Crystal record: Hf2Ti4PtSb (Pm)

This crystal was derived from Ti6PdSb (Pm-3) by replacing 33.3% of the Ti by Hf in an ordered pattern, then replacing Pd by Pt.

The DFT code relaxed the cell in r2SCAN, with the DFT code's soft PAW datasets, plane waves to 500 eV, Gaussian smearing of 0.1 eV. A copy was also relaxed with the hybrid HSE06, PBEsol and the machine-learned potential PET-OMat-S.

Computing times, on virtual CPUs of a shared AMD EPYC server
Method | k-points | One run
r2SCAN | 7×7×7 | 3.5 min on 1 CPU
PBEsol | 7×7×7 | 1.8 min on 1 CPU
r2SCAN (second run) | 7×7×7 | 2.1 min on 1 CPU
HSE06 | 6×6×6 | 97 s on 8 CPUs
PET-OMat-S | n/a | under 1 s on 1 CPU
One run is the wall time to compute the 8-atom cell from scratch, at fixed geometry with those k-points, plus any analysis of its bands, orbitals and charges, which differs between methods.

HSE06 tends to make a metal's bands too wide and its moments too large, so a GGA is often nearer to measurement. The density of states is a broadened average over interpolated bands, and can be 20% or more from the value at the Fermi level itself.

Formation energy (eV/atom): r2SCAN gives −0.510, HSE06 gives −0.499, PBEsol gives −0.505, PET-OMat-S gives −0.457
Volume per atom (Å³): r2SCAN gives 17.96, HSE06 gives 17.94, PBEsol gives 17.48, PET-OMat-S gives 18.19
Bulk modulus (GPa): PET-OMat-S gives 126
Density of states at E_F (states/eV per atom): r2SCAN gives 0.87, HSE06 gives 0.61, PBEsol gives 0.92

It has no band gap in r2SCAN, and the states at the Fermi level are mainly Ti d and Hf d. It has none in HSE06 either.

At 0 K, PET-OMat-S finds no imaginary vibration in a supercell of 64 atoms.

data_Hf2Ti4PtSb
_symmetry_space_group_name_H-M 'Pm'
_symmetry_Int_Tables_number 6
_cell_length_a 5.234
_cell_length_b 5.213
_cell_length_c 5.267
_cell_angle_alpha 90
_cell_angle_beta 90.1
_cell_angle_gamma 90
loop_
_atom_site_label
_atom_site_fract_x
_atom_site_fract_y
_atom_site_fract_z
Hf1 0.7675 0.5 0.0001
Ti1 0.2493 0.5 0.9986
Hf2 0.494 0 0.2359
Ti2 0.494 0 0.7511
Ti3 0.0002 0.2401 0.5056
Pt1 0 0 0.9982
Sb1 0.4948 0.5 0.5048